Relaxed structures: Ge2As2Te5

In Ge2As2Te5, one Ge atom in 8 was replaced by Sn or Sb. All runs used one cell of 36 atoms, in which the atoms and the lattice relaxed.

Ge2As2Te5 (P-3m1), relaxed in rVV10:
{"group": "P-3m1", "cell": {"a": 4.221, "c": 16.959}, "sites": [["As", "2c", 0, 0, 0.3225], ["Ge", "2d", "1/3", "2/3", 0.1069], ["Te", "1a", 0, 0, 0], ["Te", "2d", "1/3", "2/3", 0.4141], ["Te", "2d", "1/3", "2/3", 0.7898]]}

Sn substituting for Ge in Ge2As2Te5 (P-3m1), 1 in 8, relaxed in r2SCAN+rVV10:
{"group": "P3m1", "cell": {"a": 8.254, "c": 16.967}, "sites": [["As", "1b", "1/3", "2/3", 0.3122], ["As", "1b", "1/3", "2/3", 0.6793], ["As", "3d", 0.3341, 0.167, 0.6851], ["As", "3d", 0.3375, 0.1688, 0.3205], ["Ge", "1c", "2/3", "1/3", 0.8846], ["Ge", "3d", 0.002, 0.501, 0.1076], ["Ge", "3d", 0.1665, 0.333, 0.8961], ["Sn", "1a", 0, 0, 0.0985], ["Te", "1a", 0, 0, 0.4076], ["Te", "1a", 0, 0, 0.7946], ["Te", "1b", "1/3", "2/3", 0.9994], ["Te", "1c", "2/3", "1/3", 0.2061], ["Te", "1c", "2/3", "1/3", 0.5948], ["Te", "3d", 0.0022, 0.5011, 0.7926], ["Te", "3d", 0.1656, 0.3313, 0.5933], ["Te", "3d", 0.171, 0.342, 0.2084], ["Te", "3d", 0.3428, 0.1714, 0.9961], ["Te", "3d", 0.5006, 0.0012, 0.408]]}

Sn substituting for Ge in Ge2As2Te5 (P-3m1), 1 in 8, relaxed in rVV10:
{"group": "P3m1", "cell": {"a": 8.477, "c": 17.031}, "sites": [["As", "1b", "1/3", "2/3", 0.3163], ["As", "1b", "1/3", "2/3", 0.6677], ["As", "3d", 0.3355, 0.1678, 0.6794], ["As", "3d", 0.3389, 0.1694, 0.3298], ["Ge", "1c", "2/3", "1/3", 0.8772], ["Ge", "3d", 0.0029, 0.5014, 0.1123], ["Ge", "3d", 0.1658, 0.3317, 0.8962], ["Sn", "1a", 0, 0, 0.097], ["Te", "1a", 0, 0, 0.4163], ["Te", "1a", 0, 0, 0.7887], ["Te", "1b", "1/3", "2/3", 0.9983], ["Te", "1c", "2/3", "1/3", 0.2107], ["Te", "1c", "2/3", "1/3", 0.5873], ["Te", "3d", 0.0017, 0.5009, 0.7861], ["Te", "3d", 0.1654, 0.3308, 0.5844], ["Te", "3d", 0.1712, 0.3424, 0.2133], ["Te", "3d", 0.343, 0.1715, 0.9954], ["Te", "3d", 0.5004, 0.0007, 0.4165]]}

Sb substituting for Ge in Ge2As2Te5 (P-3m1), 1 in 8, relaxed in r2SCAN+rVV10:
{"group": "P3m1", "cell": {"a": 8.243, "c": 16.927}, "sites": [["As", "1b", "1/3", "2/3", 0.3211], ["As", "1b", "1/3", "2/3", 0.6785], ["As", "3d", 0.332, 0.166, 0.6833], ["As", "3d", 0.3352, 0.1676, 0.3184], ["Ge", "1c", "2/3", "1/3", 0.8838], ["Ge", "3d", 0.0007, 0.5004, 0.1061], ["Ge", "3d", 0.1672, 0.3345, 0.8946], ["Sb", "1a", 0, 0, 0.101], ["Te", "1a", 0, 0, 0.4079], ["Te", "1a", 0, 0, 0.795], ["Te", "1b", "1/3", "2/3", 0.0003], ["Te", "1c", "2/3", "1/3", 0.2063], ["Te", "1c", "2/3", "1/3", 0.5937], ["Te", "3d", 0.002, 0.501, 0.7935], ["Te", "3d", 0.1657, 0.3313, 0.5919], ["Te", "3d", 0.1706, 0.3412, 0.2089], ["Te", "3d", 0.3425, 0.1712, 0.9978], ["Te", "3d", 0.5014, 0.0027, 0.4096]]}

Sb substituting for Ge in Ge2As2Te5 (P-3m1), 1 in 8, relaxed in rVV10:
{"group": "P3m1", "cell": {"a": 8.5, "c": 16.881}, "sites": [["As", "1b", "1/3", "2/3", 0.3278], ["As", "1b", "1/3", "2/3", 0.671], ["As", "3d", 0.3316, 0.1658, 0.6754], ["As", "3d", 0.3353, 0.1676, 0.3256], ["Ge", "1c", "2/3", "1/3", 0.8803], ["Ge", "3d", 0.0008, 0.5004, 0.1084], ["Ge", "3d", 0.1673, 0.3346, 0.8922], ["Sb", "1a", 0, 0, 0.1032], ["Te", "1a", 0, 0, 0.4162], ["Te", "1a", 0, 0, 0.7897], ["Te", "1b", "1/3", "2/3", 0.0006], ["Te", "1c", "2/3", "1/3", 0.2122], ["Te", "1c", "2/3", "1/3", 0.5852], ["Te", "3d", 0.0015, 0.5007, 0.7887], ["Te", "3d", 0.1657, 0.3315, 0.5838], ["Te", "3d", 0.17, 0.34, 0.2142], ["Te", "3d", 0.3413, 0.1707, 0.9989], ["Te", "3d", 0.5013, 0.0025, 0.4174]]}
